Computed properties of SmLiO2 (R-3m)

SmLiO2 was built from SmCuO2 (R-3m) by replacing Cu by Li.

How was it computed?
PBEsol: plane-wave DFT (VASP), gave the structure
MACE-MPA-0: machine-learned potential, relaxed for itself

Computing times, on virtual CPUs of a shared AMD EPYC server
Method | k-points | One run
PBEsol (VASP) | 13×13×13 | 3.2 min on 8 CPUs
MACE-MPA-0 | n/a | under 1 s on 1 CPU
One run is the wall time to compute the 4-atom cell from scratch, at fixed geometry with those k-points, plus any analysis of its bands, orbitals and charges, which differs between methods.

PBEsol often misses the gap of magnetic compounds like this one. PBEsol: Without U the 4f levels lie too near the Fermi level. The Fermi velocity is from interpolated bands, which at times puts it 10 to 20% too low. The density of states is a broadened average over interpolated bands, and can be 20% or more from the value at the Fermi level itself. Bulk SmLiO2 was computed with parallel spins. At its relaxed geometry under PBEsol, one antiparallel start ends about 80 meV per magnetic atom higher, and no other order was tried.

Where are the atoms?
The crystal is trigonal (R-3m). Its primitive cell in extended XYZ format, in Å:
4
Lattice="-3.5576 0 0 1.7788 -3.081 0 1.7788 1.027 5.7552" pbc="T T T"
O -1.779 -1.027 1.095
O 1.779 -1.027 4.66
Li 1.779 -1.027 2.878
Sm 0 0 0

What is known of its stability?
At 0 K, MACE-MPA-0 finds no imaginary vibration in a supercell of 32 atoms.

What does the calculation predict?
Formation energy (eV/atom): PBEsol gives −2.620, MACE-MPA-0 gives −2.890
Spin moment per atom (μB): PBEsol gives 1.25
Volume per atom (Å³): PBEsol gives 15.77, MACE-MPA-0 gives 16.59
Bulk modulus (GPa): MACE-MPA-0 gives 93
Density of states at E_F (states/eV per atom): PBEsol gives 1.57
Mean Fermi velocity (10⁵ m/s): PBEsol gives 0.5

It has no band gap in PBEsol, and the states at the Fermi level are mainly Sm f.